Relaxed structures: Pb2SnSTeSe

In Pb2SnSTeSe, every Sn atom was replaced by Mg or Hg. Each began in the structure of Pb2SnSTeSe, and the atoms and the lattice relaxed within its symmetry.

Pb2SnSTeSe (Cm), relaxed in optPBE-vdW (VASP):
{"group": "Cm", "cell": {"a": 22.884, "b": 4.407, "c": 7.801, "beta": 109.68}, "sites": [["Pb", "2a", 0.234, 0.5, 0.7298], ["Pb", "2a", 0.2459, 0, 0.2282], ["Pb", "2a", 0.4139, 0.5, 0.5622], ["Pb", "2a", 0.4201, 0, 0.0839], ["S", "2a", 0.1625, 0, 0.8589], ["S", "2a", 0.167, 0.5, 0.3367], ["Se", "2a", 0.0059, 0, 0.0201], ["Se", "2a", 0.3329, 0.5, 0.1733], ["Sn", "2a", 0.0898, 0, 0.3844], ["Sn", "2a", 0.0912, 0.5, 0.9261], ["Te", "2a", 0.0095, 0.5, 0.5178], ["Te", "2a", 0.3273, 0, 0.6786]]}

Pb2SnSTeSe (Cm), relaxed in r2SCAN (our DFT code):
{"group": "Cm", "cell": {"a": 22.558, "b": 4.354, "c": 7.843, "beta": 110.21}, "sites": [["Pb", "2a", 0.2329, 0.5, 0.7464], ["Pb", "2a", 0.2478, 0, 0.2666], ["Pb", "2a", 0.4149, 0.5, 0.2707], ["Pb", "2a", 0.4215, 0, 0.7573], ["S", "2a", 0.162, 0, 0.4541], ["S", "2a", 0.1645, 0.5, 0.9984], ["Se", "2a", 0.0054, 0, 0.9843], ["Se", "2a", 0.3327, 0.5, 0.4878], ["Sn", "2a", 0.0904, 0, 0.8034], ["Sn", "2a", 0.093, 0.5, 0.2614], ["Te", "2a", 0.009, 0.5, 0.5001], ["Te", "2a", 0.3259, 0, 0.9694]]}

Pb2SnSTeSe (Cm), relaxed in r2SCANh (our DFT code):
{"group": "Cm", "cell": {"a": 22.468, "b": 4.344, "c": 7.9, "beta": 110.06}, "sites": [["Pb", "2a", 0.233, 0.5, 0.7498], ["Pb", "2a", 0.2486, 0, 0.2682], ["Pb", "2a", 0.4155, 0.5, 0.2731], ["Pb", "2a", 0.422, 0, 0.7576], ["S", "2a", 0.1617, 0, 0.4499], ["S", "2a", 0.1636, 0.5, 0.9981], ["Se", "2a", 0.0048, 0, 0.9807], ["Se", "2a", 0.3325, 0.5, 0.4861], ["Sn", "2a", 0.0909, 0, 0.8068], ["Sn", "2a", 0.0936, 0.5, 0.2635], ["Te", "2a", 0.0085, 0.5, 0.499], ["Te", "2a", 0.3253, 0, 0.9672]]}

Pb2MgSTeSe (Cm), relaxed in optPBE-vdW (VASP):
{"group": "Cm", "cell": {"a": 22.371, "b": 4.195, "c": 7.687, "beta": 109.16}, "sites": [["Mg", "2a", 0.0843, 0, 0.346], ["Mg", "2a", 0.0934, 0.5, 0.9492], ["Pb", "2a", 0.2314, 0.5, 0.7503], ["Pb", "2a", 0.2442, 0, 0.2397], ["Pb", "2a", 0.4214, 0.5, 0.5715], ["Pb", "2a", 0.4235, 0, 0.0897], ["S", "2a", 0.1514, 0.5, 0.3161], ["S", "2a", 0.1563, 0, 0.8783], ["Se", "2a", 0.011, 0, 0.9948], ["Se", "2a", 0.3308, 0.5, 0.163], ["Te", "2a", 0.0237, 0.5, 0.5203], ["Te", "2a", 0.3285, 0, 0.681]]}

Pb2MgSTeSe (Cm), relaxed in r2SCAN (our DFT code):
{"group": "Cm", "cell": {"a": 22.137, "b": 4.166, "c": 7.642, "beta": 109.16}, "sites": [["Mg", "2a", 0.0841, 0, 0.3429], ["Mg", "2a", 0.0929, 0.5, 0.9477], ["Pb", "2a", 0.2344, 0.5, 0.7633], ["Pb", "2a", 0.243, 0, 0.2406], ["Pb", "2a", 0.422, 0, 0.088], ["Pb", "2a", 0.4228, 0.5, 0.5761], ["S", "2a", 0.151, 0.5, 0.3093], ["S", "2a", 0.1576, 0, 0.8797], ["Se", "2a", 0.0095, 0, 0.9922], ["Se", "2a", 0.3299, 0.5, 0.1619], ["Te", "2a", 0.0236, 0.5, 0.5183], ["Te", "2a", 0.3293, 0, 0.6799]]}

Pb2MgSTeSe (Cm), relaxed in r2SCANh (our DFT code):
{"group": "Cm", "cell": {"a": 22.114, "b": 4.157, "c": 7.646, "beta": 109.19}, "sites": [["Mg", "2a", 0.0839, 0, 0.3413], ["Mg", "2a", 0.093, 0.5, 0.9478], ["Pb", "2a", 0.2351, 0.5, 0.7667], ["Pb", "2a", 0.2426, 0, 0.2409], ["Pb", "2a", 0.4217, 0, 0.0871], ["Pb", "2a", 0.4234, 0.5, 0.5774], ["S", "2a", 0.1506, 0.5, 0.3076], ["S", "2a", 0.1578, 0, 0.881], ["Se", "2a", 0.0091, 0, 0.9912], ["Se", "2a", 0.3296, 0.5, 0.1615], ["Te", "2a", 0.0236, 0.5, 0.5175], ["Te", "2a", 0.3295, 0, 0.6801]]}

Pb2HgSTeSe (Cm), unstable to distortion according to a learned potential, relaxed in optPBE-vdW (VASP):
{"group": "Cm", "cell": {"a": 22.353, "b": 4.297, "c": 7.877, "beta": 107.42}, "sites": [["Hg", "2a", 0.0787, 0.5, 0.891], ["Hg", "2a", 0.0837, 0, 0.3555], ["Pb", "2a", 0.2283, 0.5, 0.7383], ["Pb", "2a", 0.2412, 0, 0.2401], ["Pb", "2a", 0.4157, 0.5, 0.5669], ["Pb", "2a", 0.4181, 0, 0.0853], ["S", "2a", 0.1653, 0, 0.8855], ["S", "2a", 0.1695, 0.5, 0.3634], ["Se", "2a", 0.0111, 0, 0.9959], ["Se", "2a", 0.3376, 0.5, 0.1869], ["Te", "2a", 0.019, 0.5, 0.5018], ["Te", "2a", 0.3318, 0, 0.6894]]}

Pb2HgSTeSe (Cm), unstable to distortion according to a learned potential, relaxed in r2SCAN (our DFT code):
{"group": "Cm", "cell": {"a": 22.062, "b": 4.231, "c": 7.813, "beta": 107.34}, "sites": [["Hg", "2a", 0.079, 0.5, 0.8897], ["Hg", "2a", 0.0826, 0, 0.3512], ["Pb", "2a", 0.2274, 0.5, 0.7348], ["Pb", "2a", 0.2409, 0, 0.2402], ["Pb", "2a", 0.4156, 0.5, 0.5652], ["Pb", "2a", 0.4185, 0, 0.0856], ["S", "2a", 0.1646, 0, 0.8888], ["S", "2a", 0.1686, 0.5, 0.3627], ["Se", "2a", 0.0126, 0, 0.9974], ["Se", "2a", 0.3384, 0.5, 0.1893], ["Te", "2a", 0.02, 0.5, 0.5036], ["Te", "2a", 0.3318, 0, 0.6915]]}

Pb2HgSTeSe (Cm), unstable to distortion according to a learned potential, relaxed in r2SCANh (our DFT code):
{"group": "Cm", "cell": {"a": 22.151, "b": 4.222, "c": 7.781, "beta": 107.19}, "sites": [["Hg", "2a", 0.0772, 0.5, 0.8883], ["Hg", "2a", 0.081, 0, 0.3509], ["Pb", "2a", 0.2269, 0.5, 0.7361], ["Pb", "2a", 0.2392, 0, 0.2406], ["Pb", "2a", 0.4151, 0.5, 0.5652], ["Pb", "2a", 0.4173, 0, 0.086], ["S", "2a", 0.1656, 0, 0.8876], ["S", "2a", 0.1693, 0.5, 0.3626], ["Se", "2a", 0.0147, 0, 0.998], ["Se", "2a", 0.3395, 0.5, 0.1895], ["Te", "2a", 0.0214, 0.5, 0.504], ["Te", "2a", 0.3327, 0, 0.6912]]}
